Relaxed structures: CdSnZn2Te4

A uniaxial stress strained CdSnZn2Te4 along [001]. Positive strain is tensile. The atoms and the rest of the lattice relaxed, so that the only stress is the imposed one.

CdSnZn2Te4 (I-4), relaxed in vdW-DF2 (VASP):
{"group": "I-4", "cell": {"a": 6.818, "c": 13.17}, "sites": [["Cd", "2d", 0, 0.5, 0.75], ["Sn", "2b", 0, 0, 0.5], ["Te", "8g", 0.2122, 0.7638, 0.131], ["Zn", "2a", 0, 0, 0], ["Zn", "2c", 0, 0.5, 0.25]]}

CdSnZn2Te4 (I-4), relaxed in r2SCAN+D3(BJ)-ATM (our DFT code):
{"group": "I-4", "cell": {"a": 6.565, "c": 12.484}, "sites": [["Cd", "2d", 0, 0.5, 0.75], ["Sn", "2b", 0, 0, 0.5], ["Te", "8g", 0.2084, 0.7666, 0.1325], ["Zn", "2a", 0, 0, 0], ["Zn", "2c", 0, 0.5, 0.25]]}

CdSnZn2Te4 (I-4), relaxed in r2SCANh (our DFT code):
{"group": "I-4", "cell": {"a": 6.575, "c": 12.571}, "sites": [["Cd", "2d", 0, 0.5, 0.75], ["Sn", "2b", 0, 0, 0.5], ["Te", "8g", 0.2095, 0.7661, 0.1322], ["Zn", "2a", 0, 0, 0], ["Zn", "2c", 0, 0.5, 0.25]]}

CdSnZn2Te4 (I-4), relaxed in PBEsol+D3(BJ) (SIESTA):
{"group": "I-4", "cell": {"a": 6.528, "c": 12.447}, "sites": [["Cd", "2d", 0, 0.5, 0.75], ["Sn", "2b", 0, 0, 0.5], ["Te", "8g", 0.2107, 0.7676, 0.1332], ["Zn", "2a", 0, 0, 0], ["Zn", "2c", 0, 0.5, 0.25]]}

CdSnZn2Te4 (I-4), -1.5% uniaxial strain along [001], relaxed in HSE06 (our DFT code):
{"group": "I-4", "cell": {"a": 6.622, "c": 12.51}, "sites": [["Cd", "2d", 0, 0.5, 0.75], ["Sn", "2b", 0, 0, 0.5], ["Te", "8g", 0.2112, 0.7659, 0.1321], ["Zn", "2a", 0, 0, 0], ["Zn", "2c", 0, 0.5, 0.25]]}

CdSnZn2Te4 (I-4), -1.5% uniaxial strain along [001], relaxed in PBEsol (our DFT code):
{"group": "I-4", "cell": {"a": 6.549, "c": 12.318}, "sites": [["Cd", "2d", 0, 0.5, 0.75], ["Sn", "2b", 0, 0, 0.5], ["Te", "8g", 0.2097, 0.7662, 0.1324], ["Zn", "2a", 0, 0, 0], ["Zn", "2c", 0, 0.5, 0.25]]}

CdSnZn2Te4 (I-4), -1.5% uniaxial strain along [001], relaxed in r2SCAN (our DFT code):
{"group": "I-4", "cell": {"a": 6.621, "c": 12.387}, "sites": [["Cd", "2d", 0, 0.5, 0.75], ["Sn", "2b", 0, 0, 0.5], ["Te", "8g", 0.2091, 0.766, 0.1322], ["Zn", "2a", 0, 0, 0], ["Zn", "2c", 0, 0.5, 0.25]]}

CdSnZn2Te4 (I-4), -1.5% uniaxial strain along [001], relaxed in LDA (GPAW):
{"group": "I-4", "cell": {"a": 6.459, "c": 12.126}, "sites": [["Cd", "2d", 0, 0.5, 0.75], ["Sn", "2b", 0, 0, 0.5], ["Te", "8g", 0.2089, 0.7671, 0.1328], ["Zn", "2a", 0, 0, 0], ["Zn", "2c", 0, 0.5, 0.25]]}

CdSnZn2Te4 (I-4), -1.5% uniaxial strain along [001], relaxed in vdW-DF2 (VASP):
{"group": "I-4", "cell": {"a": 6.857, "c": 12.973}, "sites": [["Cd", "2d", 0, 0.5, 0.75], ["Sn", "2b", 0, 0, 0.5], ["Te", "8g", 0.2121, 0.7639, 0.131], ["Zn", "2a", 0, 0, 0], ["Zn", "2c", 0, 0.5, 0.25]]}

CdSnZn2Te4 (I-4), -1.5% uniaxial strain along [001], relaxed in r2SCAN+D3(BJ)-ATM (our DFT code):
{"group": "I-4", "cell": {"a": 6.604, "c": 12.297}, "sites": [["Cd", "2d", 0, 0.5, 0.75], ["Sn", "2b", 0, 0, 0.5], ["Te", "8g", 0.2085, 0.7666, 0.1325], ["Zn", "2a", 0, 0, 0], ["Zn", "2c", 0, 0.5, 0.25]]}

CdSnZn2Te4 (I-4), -1.5% uniaxial strain along [001], relaxed in r2SCANh (our DFT code):
{"group": "I-4", "cell": {"a": 6.613, "c": 12.385}, "sites": [["Cd", "2d", 0, 0.5, 0.75], ["Sn", "2b", 0, 0, 0.5], ["Te", "8g", 0.2096, 0.7662, 0.1322], ["Zn", "2a", 0, 0, 0], ["Zn", "2c", 0, 0.5, 0.25]]}

CdSnZn2Te4 (I-4), -1.5% uniaxial strain along [001], relaxed in PBEsol+D3(BJ) (SIESTA):
{"group": "I-4", "cell": {"a": 6.567, "c": 12.27}, "sites": [["Cd", "2d", 0, 0.5, 0.75], ["Sn", "2b", 0, 0, 0.5], ["Te", "8g", 0.2109, 0.7675, 0.1332], ["Zn", "2a", 0, 0, 0], ["Zn", "2c", 0, 0.5, 0.25]]}

CdSnZn2Te4 (I-4), -0.75% uniaxial strain along [001], relaxed in HSE06 (our DFT code):
{"group": "I-4", "cell": {"a": 6.603, "c": 12.605}, "sites": [["Cd", "2d", 0, 0.5, 0.75], ["Sn", "2b", 0, 0, 0.5], ["Te", "8g", 0.2111, 0.7659, 0.1321], ["Zn", "2a", 0, 0, 0], ["Zn", "2c", 0, 0.5, 0.25]]}

CdSnZn2Te4 (I-4), -0.75% uniaxial strain along [001], relaxed in PBEsol (our DFT code):
{"group": "I-4", "cell": {"a": 6.53, "c": 12.412}, "sites": [["Cd", "2d", 0, 0.5, 0.75], ["Sn", "2b", 0, 0, 0.5], ["Te", "8g", 0.2096, 0.7662, 0.1324], ["Zn", "2a", 0, 0, 0], ["Zn", "2c", 0, 0.5, 0.25]]}

CdSnZn2Te4 (I-4), -0.75% uniaxial strain along [001], relaxed in r2SCAN (our DFT code):
{"group": "I-4", "cell": {"a": 6.602, "c": 12.482}, "sites": [["Cd", "2d", 0, 0.5, 0.75], ["Sn", "2b", 0, 0, 0.5], ["Te", "8g", 0.2091, 0.766, 0.1322], ["Zn", "2a", 0, 0, 0], ["Zn", "2c", 0, 0.5, 0.25]]}

CdSnZn2Te4 (I-4), -0.75% uniaxial strain along [001], relaxed in LDA (GPAW):
{"group": "I-4", "cell": {"a": 6.44, "c": 12.219}, "sites": [["Cd", "2d", 0, 0.5, 0.75], ["Sn", "2b", 0, 0, 0.5], ["Te", "8g", 0.2089, 0.7671, 0.1328], ["Zn", "2a", 0, 0, 0], ["Zn", "2c", 0, 0.5, 0.25]]}

CdSnZn2Te4 (I-4), -0.75% uniaxial strain along [001], relaxed in vdW-DF2 (VASP):
{"group": "I-4", "cell": {"a": 6.837, "c": 13.072}, "sites": [["Cd", "2d", 0, 0.5, 0.75], ["Sn", "2b", 0, 0, 0.5], ["Te", "8g", 0.2121, 0.7639, 0.131], ["Zn", "2a", 0, 0, 0], ["Zn", "2c", 0, 0.5, 0.25]]}

CdSnZn2Te4 (I-4), -0.75% uniaxial strain along [001], relaxed in r2SCAN+D3(BJ)-ATM (our DFT code):
{"group": "I-4", "cell": {"a": 6.585, "c": 12.391}, "sites": [["Cd", "2d", 0, 0.5, 0.75], ["Sn", "2b", 0, 0, 0.5], ["Te", "8g", 0.2085, 0.7666, 0.1325], ["Zn", "2a", 0, 0, 0], ["Zn", "2c", 0, 0.5, 0.25]]}

CdSnZn2Te4 (I-4), -0.75% uniaxial strain along [001], relaxed in r2SCANh (our DFT code):
{"group": "I-4", "cell": {"a": 6.594, "c": 12.479}, "sites": [["Cd", "2d", 0, 0.5, 0.75], ["Sn", "2b", 0, 0, 0.5], ["Te", "8g", 0.2096, 0.7661, 0.1322], ["Zn", "2a", 0, 0, 0], ["Zn", "2c", 0, 0.5, 0.25]]}

CdSnZn2Te4 (I-4), -0.75% uniaxial strain along [001], relaxed in PBEsol+D3(BJ) (SIESTA):
{"group": "I-4", "cell": {"a": 6.547, "c": 12.363}, "sites": [["Cd", "2d", 0, 0.5, 0.75], ["Sn", "2b", 0, 0, 0.5], ["Te", "8g", 0.2108, 0.7676, 0.1332], ["Zn", "2a", 0, 0, 0], ["Zn", "2c", 0, 0.5, 0.25]]}

CdSnZn2Te4 (I-4), +0.75% uniaxial strain along [001], relaxed in HSE06 (our DFT code):
{"group": "I-4", "cell": {"a": 6.565, "c": 12.795}, "sites": [["Cd", "2d", 0, 0.5, 0.75], ["Sn", "2b", 0, 0, 0.5], ["Te", "8g", 0.2111, 0.7658, 0.1321], ["Zn", "2a", 0, 0, 0], ["Zn", "2c", 0, 0.5, 0.25]]}

CdSnZn2Te4 (I-4), +0.75% uniaxial strain along [001], relaxed in PBEsol (our DFT code):
{"group": "I-4", "cell": {"a": 6.491, "c": 12.6}, "sites": [["Cd", "2d", 0, 0.5, 0.75], ["Sn", "2b", 0, 0, 0.5], ["Te", "8g", 0.2096, 0.7662, 0.1323], ["Zn", "2a", 0, 0, 0], ["Zn", "2c", 0, 0.5, 0.25]]}

CdSnZn2Te4 (I-4), +0.75% uniaxial strain along [001], relaxed in r2SCAN (our DFT code):
{"group": "I-4", "cell": {"a": 6.564, "c": 12.67}, "sites": [["Cd", "2d", 0, 0.5, 0.75], ["Sn", "2b", 0, 0, 0.5], ["Te", "8g", 0.2091, 0.7659, 0.1321], ["Zn", "2a", 0, 0, 0], ["Zn", "2c", 0, 0.5, 0.25]]}

CdSnZn2Te4 (I-4), +0.75% uniaxial strain along [001], relaxed in LDA (GPAW):
{"group": "I-4", "cell": {"a": 6.401, "c": 12.403}, "sites": [["Cd", "2d", 0, 0.5, 0.75], ["Sn", "2b", 0, 0, 0.5], ["Te", "8g", 0.2088, 0.7671, 0.1327], ["Zn", "2a", 0, 0, 0], ["Zn", "2c", 0, 0.5, 0.25]]}

CdSnZn2Te4 (I-4), +0.75% uniaxial strain along [001], relaxed in vdW-DF2 (VASP):
{"group": "I-4", "cell": {"a": 6.798, "c": 13.27}, "sites": [["Cd", "2d", 0, 0.5, 0.75], ["Sn", "2b", 0, 0, 0.5], ["Te", "8g", 0.2122, 0.7638, 0.131], ["Zn", "2a", 0, 0, 0], ["Zn", "2c", 0, 0.5, 0.25]]}

CdSnZn2Te4 (I-4), +0.75% uniaxial strain along [001], relaxed in r2SCAN+D3(BJ)-ATM (our DFT code):
{"group": "I-4", "cell": {"a": 6.546, "c": 12.578}, "sites": [["Cd", "2d", 0, 0.5, 0.75], ["Sn", "2b", 0, 0, 0.5], ["Te", "8g", 0.2084, 0.7665, 0.1325], ["Zn", "2a", 0, 0, 0], ["Zn", "2c", 0, 0.5, 0.25]]}

CdSnZn2Te4 (I-4), +0.75% uniaxial strain along [001], relaxed in r2SCANh (our DFT code):
{"group": "I-4", "cell": {"a": 6.555, "c": 12.667}, "sites": [["Cd", "2d", 0, 0.5, 0.75], ["Sn", "2b", 0, 0, 0.5], ["Te", "8g", 0.2095, 0.7661, 0.1322], ["Zn", "2a", 0, 0, 0], ["Zn", "2c", 0, 0.5, 0.25]]}

CdSnZn2Te4 (I-4), +0.75% uniaxial strain along [001], relaxed in PBEsol+D3(BJ) (SIESTA):
{"group": "I-4", "cell": {"a": 6.504, "c": 12.55}, "sites": [["Cd", "2d", 0, 0.5, 0.75], ["Sn", "2b", 0, 0, 0.5], ["Te", "8g", 0.2107, 0.7676, 0.1331], ["Zn", "2a", 0, 0, 0], ["Zn", "2c", 0, 0.5, 0.25]]}

CdSnZn2Te4 (I-4), +1.5% uniaxial strain along [001], relaxed in HSE06 (our DFT code):
{"group": "I-4", "cell": {"a": 6.546, "c": 12.891}, "sites": [["Cd", "2d", 0, 0.5, 0.75], ["Sn", "2b", 0, 0, 0.5], ["Te", "8g", 0.2111, 0.7658, 0.1321], ["Zn", "2a", 0, 0, 0], ["Zn", "2c", 0, 0.5, 0.25]]}

CdSnZn2Te4 (I-4), +1.5% uniaxial strain along [001], relaxed in PBEsol (our DFT code):
{"group": "I-4", "cell": {"a": 6.472, "c": 12.694}, "sites": [["Cd", "2d", 0, 0.5, 0.75], ["Sn", "2b", 0, 0, 0.5], ["Te", "8g", 0.2096, 0.7662, 0.1323], ["Zn", "2a", 0, 0, 0], ["Zn", "2c", 0, 0.5, 0.25]]}

CdSnZn2Te4 (I-4), +1.5% uniaxial strain along [001], relaxed in r2SCAN (our DFT code):
{"group": "I-4", "cell": {"a": 6.545, "c": 12.765}, "sites": [["Cd", "2d", 0, 0.5, 0.75], ["Sn", "2b", 0, 0, 0.5], ["Te", "8g", 0.2091, 0.7659, 0.1321], ["Zn", "2a", 0, 0, 0], ["Zn", "2c", 0, 0.5, 0.25]]}

CdSnZn2Te4 (I-4), +1.5% uniaxial strain along [001], relaxed in LDA (GPAW):
{"group": "I-4", "cell": {"a": 6.382, "c": 12.496}, "sites": [["Cd", "2d", 0, 0.5, 0.75], ["Sn", "2b", 0, 0, 0.5], ["Te", "8g", 0.2088, 0.7671, 0.1327], ["Zn", "2a", 0, 0, 0], ["Zn", "2c", 0, 0.5, 0.25]]}

CdSnZn2Te4 (I-4), +1.5% uniaxial strain along [001], relaxed in vdW-DF2 (VASP):
{"group": "I-4", "cell": {"a": 6.779, "c": 13.369}, "sites": [["Cd", "2d", 0, 0.5, 0.75], ["Sn", "2b", 0, 0, 0.5], ["Te", "8g", 0.2123, 0.7637, 0.131], ["Zn", "2a", 0, 0, 0], ["Zn", "2c", 0, 0.5, 0.25]]}

CdSnZn2Te4 (I-4), +1.5% uniaxial strain along [001], relaxed in r2SCAN+D3(BJ)-ATM (our DFT code):
{"group": "I-4", "cell": {"a": 6.526, "c": 12.672}, "sites": [["Cd", "2d", 0, 0.5, 0.75], ["Sn", "2b", 0, 0, 0.5], ["Te", "8g", 0.2084, 0.7665, 0.1325], ["Zn", "2a", 0, 0, 0], ["Zn", "2c", 0, 0.5, 0.25]]}

CdSnZn2Te4 (I-4), +1.5% uniaxial strain along [001], relaxed in r2SCANh (our DFT code):
{"group": "I-4", "cell": {"a": 6.536, "c": 12.762}, "sites": [["Cd", "2d", 0, 0.5, 0.75], ["Sn", "2b", 0, 0, 0.5], ["Te", "8g", 0.2095, 0.7661, 0.1322], ["Zn", "2a", 0, 0, 0], ["Zn", "2c", 0, 0.5, 0.25]]}

CdSnZn2Te4 (I-4), +1.5% uniaxial strain along [001], relaxed in PBEsol+D3(BJ) (SIESTA):
{"group": "I-4", "cell": {"a": 6.485, "c": 12.643}, "sites": [["Cd", "2d", 0, 0.5, 0.75], ["Sn", "2b", 0, 0, 0.5], ["Te", "8g", 0.2107, 0.7675, 0.133], ["Zn", "2a", 0, 0, 0], ["Zn", "2c", 0, 0.5, 0.25]]}

CdSnZn2Te4 (I-4), +1.5% uniaxial strain along [001], other dimensions held, relaxed in HSE06 (our DFT code):
{"group": "I-4", "cell": {"a": 6.584, "c": 12.891}, "sites": [["Cd", "2d", 0, 0.5, 0.75], ["Sn", "2b", 0, 0, 0.5], ["Te", "8g", 0.2113, 0.7657, 0.132], ["Zn", "2a", 0, 0, 0], ["Zn", "2c", 0, 0.5, 0.25]]}

CdSnZn2Te4 (I-4), +1.5% uniaxial strain along [001], other dimensions held, relaxed in PBEsol (our DFT code):
{"group": "I-4", "cell": {"a": 6.51, "c": 12.694}, "sites": [["Cd", "2d", 0, 0.5, 0.75], ["Sn", "2b", 0, 0, 0.5], ["Te", "8g", 0.2097, 0.7661, 0.1323], ["Zn", "2a", 0, 0, 0], ["Zn", "2c", 0, 0.5, 0.25]]}

CdSnZn2Te4 (I-4), +1.5% uniaxial strain along [001], other dimensions held, relaxed in r2SCAN (our DFT code):
{"group": "I-4", "cell": {"a": 6.583, "c": 12.765}, "sites": [["Cd", "2d", 0, 0.5, 0.75], ["Sn", "2b", 0, 0, 0.5], ["Te", "8g", 0.2092, 0.7658, 0.1321], ["Zn", "2a", 0, 0, 0], ["Zn", "2c", 0, 0.5, 0.25]]}

CdSnZn2Te4 (I-4), +1.5% uniaxial strain along [001], other dimensions held, relaxed in LDA (GPAW):
{"group": "I-4", "cell": {"a": 6.42, "c": 12.496}, "sites": [["Cd", "2d", 0, 0.5, 0.75], ["Sn", "2b", 0, 0, 0.5], ["Te", "8g", 0.209, 0.767, 0.1327], ["Zn", "2a", 0, 0, 0], ["Zn", "2c", 0, 0.5, 0.25]]}

CdSnZn2Te4 (I-4), +1.5% uniaxial strain along [001], other dimensions held, relaxed in vdW-DF2 (VASP):
{"group": "I-4", "cell": {"a": 6.817, "c": 13.369}, "sites": [["Cd", "2d", 0, 0.5, 0.75], ["Sn", "2b", 0, 0, 0.5], ["Te", "8g", 0.2125, 0.7636, 0.1309], ["Zn", "2a", 0, 0, 0], ["Zn", "2c", 0, 0.5, 0.25]]}

CdSnZn2Te4 (I-4), +1.5% uniaxial strain along [001], other dimensions held, relaxed in r2SCAN+D3(BJ)-ATM (our DFT code):
{"group": "I-4", "cell": {"a": 6.565, "c": 12.672}, "sites": [["Cd", "2d", 0, 0.5, 0.75], ["Sn", "2b", 0, 0, 0.5], ["Te", "8g", 0.2087, 0.7664, 0.1324], ["Zn", "2a", 0, 0, 0], ["Zn", "2c", 0, 0.5, 0.25]]}

CdSnZn2Te4 (I-4), +1.5% uniaxial strain along [001], other dimensions held, relaxed in r2SCANh (our DFT code):
{"group": "I-4", "cell": {"a": 6.574, "c": 12.762}, "sites": [["Cd", "2d", 0, 0.5, 0.75], ["Sn", "2b", 0, 0, 0.5], ["Te", "8g", 0.2097, 0.766, 0.1322], ["Zn", "2a", 0, 0, 0], ["Zn", "2c", 0, 0.5, 0.25]]}

CdSnZn2Te4 (I-4), +1.5% uniaxial strain along [001], other dimensions held, relaxed in PBEsol+D3(BJ) (SIESTA):
{"group": "I-4", "cell": {"a": 6.526, "c": 12.643}, "sites": [["Cd", "2d", 0, 0.5, 0.75], ["Sn", "2b", 0, 0, 0.5], ["Te", "8g", 0.2111, 0.7673, 0.1329], ["Zn", "2a", 0, 0, 0], ["Zn", "2c", 0, 0.5, 0.25]]}
